Relaxed structures: W2PtCuAl8

One point defect at a time was put into W2PtCuAl8: Pt-on-Al antisite; W vacancy (next to 8 Al and 2 Pt). The perfect cell has 24 atoms. Its lattice was held, and the atoms relaxed.

W2PtCuAl8 (P4/mmm), relaxed in r2SCAN (VASP):
{"group": "P4/mmm", "cell": {"a": 6.184, "c": 5.623}, "sites": [["Al", "8r", 0.2502, 0.2502, 0.2497], ["Cu", "1c", 0.5, 0.5, 0], ["Pt", "1b", 0, 0, 0.5], ["W", "1a", 0, 0, 0], ["W", "1d", 0.5, 0.5, 0.5]]}

W2PtCuAl8 (P4/mmm), relaxed in PBEsol (VASP):
{"group": "P4/mmm", "cell": {"a": 6.174, "c": 5.613}, "sites": [["Al", "8r", 0.2503, 0.2503, 0.2495], ["Cu", "1c", 0.5, 0.5, 0], ["Pt", "1b", 0, 0, 0.5], ["W", "1a", 0, 0, 0], ["W", "1d", 0.5, 0.5, 0.5]]}

A neutral Pt-on-Al antisite in W2PtCuAl8 (P4/mmm), 24-atom cell, relaxed in r2SCAN (VASP):
24
Lattice="-6.1835 0 -5.6228 6.1835 0 -5.6228 0 -6.1835 -5.6228" pbc="T T T"
Al -1.43 -4.545 -12.658
Pt 1.591 -4.592 -12.56
Al 1.594 -4.589 -9.913
Al -4.671 -4.671 -9.777
Al -1.551 -4.626 -9.848
Al 4.641 -4.635 -9.84
Al -1.552 -1.552 -9.847
Al 1.549 -1.543 -9.84
Pt 0.005 -6.178 -8.462
W -3.092 -3.092 -8.463
W 3.102 -3.081 -8.42
Pt -0.057 -0.057 -8.429
Al -1.692 -4.742 -7.018
Al 1.543 -4.641 -7.043
Al -4.742 -1.692 -7.018
Al -1.558 -1.558 -7.036
Al 4.641 -1.543 -7.033
Al 1.639 -1.43 -7.035
Cu 3.084 -3.099 -5.629
Cu -3.037 -3.037 -5.603
W -0.003 -0.003 -5.612
Al -1.556 -1.556 -4.231
Al 1.557 -1.551 -4.226
W -0.005 -0.005 -0.011

A neutral Pt-on-Al antisite in W2PtCuAl8 (P4/mmm), 24-atom cell, relaxed in PBEsol (VASP):
24
Lattice="-6.1737 0 -5.6129 6.1737 0 -5.6129 0 -6.1737 -5.6129" pbc="T T T"
Al -1.407 -4.517 -12.634
Pt 1.587 -4.587 -12.545
Al 1.59 -4.583 -9.899
Al -4.662 -4.662 -9.758
Al -1.552 -4.622 -9.832
Al 4.631 -4.627 -9.824
Al -1.552 -1.552 -9.829
Al 1.547 -1.542 -9.824
Pt 0.011 -6.163 -8.444
W -3.088 -3.088 -8.447
W 3.099 -3.075 -8.406
Pt -0.048 -0.048 -8.414
Al -1.707 -4.75 -7.005
Al 1.542 -4.631 -7.026
Al -4.75 -1.707 -7.005
Al -1.556 -1.556 -7.024
Al 4.632 -1.542 -7.019
Al 1.657 -1.407 -7.021
Cu 3.076 -3.098 -5.616
Cu -3.037 -3.037 -5.597
W -0.004 -0.004 -5.602
W 6.166 -0.008 -5.623
Al -1.553 -1.553 -4.226
Al 1.552 -1.552 -4.219

A neutral W vacancy (next to 8 Al and 2 Pt) in W2PtCuAl8 (P4/mmm), 24-atom cell, relaxed in r2SCAN (VASP):
{"group": "I4/mmm", "cell": {"a": 8.745, "c": 11.246}, "sites": [["Al", "16n", 0, 0.2488, 0.3727], ["Al", "16n", 0, 0.249, 0.123], ["Cu", "4c", 0, 0.5, 0], ["Pt", "4e", 0, 0, 0.2383], ["W", "2b", 0, 0, 0.5], ["W", "4d", 0, 0.5, 0.25]]}

A neutral W vacancy (next to 8 Al and 2 Pt) in W2PtCuAl8 (P4/mmm), 24-atom cell, relaxed in PBEsol (VASP):
{"group": "I4/mmm", "cell": {"a": 8.731, "c": 11.226}, "sites": [["Al", "16n", 0, 0.2479, 0.1229], ["Al", "16n", 0, 0.2495, 0.3734], ["Cu", "4c", 0, 0.5, 0], ["Pt", "4e", 0, 0, 0.241], ["W", "2b", 0, 0, 0.5], ["W", "4d", 0, 0.5, 0.25]]}
